Orthorhombic KMn4SbO7 from first principles

The starting structure is that of KZn4SbO7 (P63mc), with Zn replaced by Mn.

Method
VASP relaxed the atoms and the lattice in PBE+U, with PBE PAW potentials (O, K_sv, Mn_pv, Sb), a 520 eV cutoff, Gaussian smearing of 0.05 eV, U = 3.9 eV on Mn d and 4×4×2 k-points along the computed cell's own vectors. r2SCAN was run once at that geometry, with no U, from the same starting spins. The spins are collinear and spin–orbit coupling is left out, so no moment has an orbital part. An atom's moment is the part within a sphere round it, so the atoms' moments needn't add up to the cell's. In a test, such moments on V to Ni lay typically 0.2 to 0.4 μB from measured ordered moments. In a test, a search of spin orders like the one below ended with antiparallel spins for three in four known antiferromagnets, and with parallel ones for seven in eight ferromagnets.

Computing times, on virtual CPUs of a shared Intel Xeon server
Method | k-points | Work | Runs | Total CPU time
PBE+U (VASP) | 4×4×2 | 1 cell of 26 atoms, relaxed | 8 | 4.3 h
r2SCAN (VASP) | 4×4×2 | 1 cell of 26 atoms, fixed geometry | 1 | 74 min
A total includes any relaxation, mostly from another method's geometry, and further runs for band edges, spin states, other properties or references, whose cells and meshes can differ.

The PBE+U formation energy is against the pure elements, each relaxed by the same method but with no U on Mn. It includes the fitted corrections of Wang et al. (2021) that the Materials Project uses: −0.687 eV for each O and −1.668 eV for each Mn. In a test on known compounds, such values lay typically 0.05 eV per atom from measured enthalpies, and over 0.18 in one case of ten. It doesn't show whether the crystal is stable against other compounds.

Structure
The crystal is orthorhombic (Cmc21). Its 26-atom cell in extended XYZ format, in Å:
26
Lattice="6.3728 0.029 0 -3.1613 5.5335 0 0 0 10.3568" pbc="T T T"
O -3.116 5.507 5.727
O 6.327 0.055 0.548
O 1.724 1.031 8.363
O 3.18 3.554 8.363
O 4.628 1.037 8.387
O 1.488 4.531 3.184
O 0.031 2.008 3.184
O -1.416 4.526 3.209
O 4.655 2.689 6.047
O 3.21 0.187 6.047
O 1.769 2.687 6.014
O -1.444 2.874 0.869
O 0.001 5.376 0.869
O 1.443 2.875 0.836
K 3.171 1.877 3.37
K 0.04 3.685 8.549
Mn 6.368 0.032 7.789
Mn -3.157 5.531 2.61
Mn -1.421 4.529 5.272
Mn 1.548 4.589 5.24
Mn 0.011 1.927 5.24
Mn 4.632 1.034 0.094
Mn 1.663 0.973 0.062
Mn 3.201 3.636 0.062
Sb 3.19 1.866 7.205
Sb 0.021 3.696 2.027

Spin moments in μB, in the same order of atoms:
PBE+U: 0.00 0.00 0.00 0.00 0.04 0.00 0.00 0.04 0.00 0.00 −0.05 0.00 0.00 −0.05 0.00 0.00 4.55 4.55 4.47 −4.49 −4.49 4.47 −4.49 −4.49 0.00 0.00
r2SCAN: 0.00 0.00 0.00 0.00 0.08 0.00 0.00 0.08 0.00 0.00 −0.09 0.00 0.00 −0.09 0.00 0.00 4.42 4.42 4.30 −4.35 −4.35 4.30 −4.35 −4.35 0.00 0.00

Results
Net spin moment of the 26-atom cell: PBE+U gives 0.00 μB, r2SCAN gives 0.01 μB
Formation energy: PBE+U gives −1.985 eV/atom
Volume: PBE+U gives 14.08 Å³ per atom

In PBE+U the state given has antiparallel spins that cancel, and a gap at the computed k-points. Its spins started with sizes of 5 μB on Mn. The crystal was first relaxed from a start with parallel spins, and two other patterns of signs were then tried at that geometry. The lower lay 115 meV per atom of Mn below the first state, so it was relaxed in its turn and is the one given. The first had parallel spins, with a net moment of 40.00 μB for this cell. An order that wasn't tried may lie lower. The relaxation kept the symmetry of the atoms and their starting spins. Any distortions of under 0.02 Å were then averaged out. The crystal started in the space group P63mc and ended in Cmc21. That change may belong to this one state at 0 K, and need not be seen in a sample.